Crystal record: Zr5Ni2 (C2/c)

The starting structure is a calculated one from the Alexandria database (agm005531955).

r2SCAN: meta-GGA DFT (our DFT code), gave the structure
HSE06: hybrid DFT (our DFT code), at the r2SCAN geometry
PBEsol: plane-wave DFT (our DFT code), relaxed for itself

Computing times, on virtual CPUs of a shared AMD EPYC server
Method | k-points | One run
r2SCAN (our DFT code) | 6×6×5 | 95 s on 2 CPUs
r2SCAN (VASP) | 6×6×5 | not given
PBEsol (our DFT code) | 6×6×5 | 1.7 min on 2 CPUs
TM (VASP) | 6×6×5 | not given
r2SCAN+rVV10 (our DFT code) | 6×6×5 | 43 s on 2 CPUs
HSE06 (our DFT code) | 6×6×5 | 62 s on 12 CPUs
One run is the wall time to compute the 14-atom cell from scratch, at fixed geometry with those k-points, plus any analysis of its bands, orbitals and charges, which differs between methods.

The properties listed below are for a state with no moment on Ni. HSE06 tends to make a metal's bands too wide and its moments too large, so a GGA is often nearer to measurement. The density of states is a broadened average over interpolated bands, and can be 20% or more from the value at the Fermi level itself.

The crystal is monoclinic (C2/c). Its primitive cell in fractional coordinates:
a, b, c = 8.241, 8.241, 6.294 Å; α, β, γ = 95.23°, 95.23°, 41.05°
Ni 0.9347 0.2806 0.575
Ni 0.0653 0.7194 0.425
Ni 0.7194 0.0653 0.925
Ni 0.2806 0.9347 0.075
Zr 0.9118 0.0882 0.25
Zr 0.0882 0.9118 0.75
Zr 0.6878 0.5036 0.9263
Zr 0.3122 0.4964 0.0737
Zr 0.4964 0.3122 0.5737
Zr 0.5036 0.6878 0.4263
Zr 0.1287 0.3078 0.3002
Zr 0.8713 0.6922 0.6998
Zr 0.6922 0.8713 0.1998
Zr 0.3078 0.1287 0.8002

At 0 K, PBEsol finds no imaginary vibration at the zone centre.

Property | Method and value
Formation energy (eV/atom) | r2SCAN gives −0.210, PBEsol gives −0.217
Volume per atom (Å³) | r2SCAN gives 19.95, PBEsol gives 19.13
Bulk modulus (GPa) | PBEsol gives 109
Density of states within 0.4 eV of E_F (states/eV per atom) | r2SCAN gives 1.07, HSE06 gives 0.77, PBEsol gives 1.18
Shear modulus (GPa) | PBEsol gives 25

It has no band gap in r2SCAN, and the states at the Fermi level are mainly Zr d. It has none in HSE06 either. The force field EAM has no result, as it relaxes the parent to another structure.